Orthorhombic Zn2SnS2Se from first principles

Zn2SnS2Se was derived from Pb2SnS2Se (Imm2; itself made from PbS by substitution) by replacing Pb by Zn.

VASP relaxed the cell in PBEsol, with PBE PAW potentials (S, Zn, Se, Sn_d), a 500 eV cutoff, Gaussian smearing of 0.1 eV. A copy was also relaxed with the machine-learned potential PET-OMAD-S.

Computing times, on virtual CPUs of a shared server
Method | k-points | One run
PBEsol (VASP) | 9×9×9 | 4.3 min on 1 CPU
PET-OMAD-S | n/a | under 1 s on 1 CPU
One run is the wall time to compute the 6-atom cell from scratch, at fixed geometry with those k-points, plus any analysis of its bands, orbitals and charges, which differs between methods.

A machine-learned potential finds that this structure, once disturbed, distorts and gains at least 163 meV per atom. The density of states is a broadened average over interpolated bands, and can be 20% or more from the value at the Fermi level itself. The formation energy's elemental references include the S8 molecule.

The crystal is orthorhombic (Imm2). Its primitive cell in fractional coordinates:
a, b, c = 3.746, 5.447, 6.53 Å; α, β, γ = 114.65°, 106.67°, 90°
S 0.9812 0.4812 0.9623
S 0.6638 0.1638 0.3276
Se 0.3499 0.8499 0.6999
Sn 0.6596 0.6596 0.3192
Zn 0.0102 0.0102 0.0204
Zn 0.3352 0.3352 0.6705

At 0 K, PET-OMAD-S finds it unstable, with imaginary vibration at the zone centre (down to 82i cm⁻¹).

Property | PBEsol | PET-OMAD-S
Formation energy (eV/atom) | −0.432 | −0.451
Volume per atom (Å³) | 19.15 | 19.08
Density of states at E_F (states/eV per atom) | 0.21 | n/a

It has no band gap in PBEsol.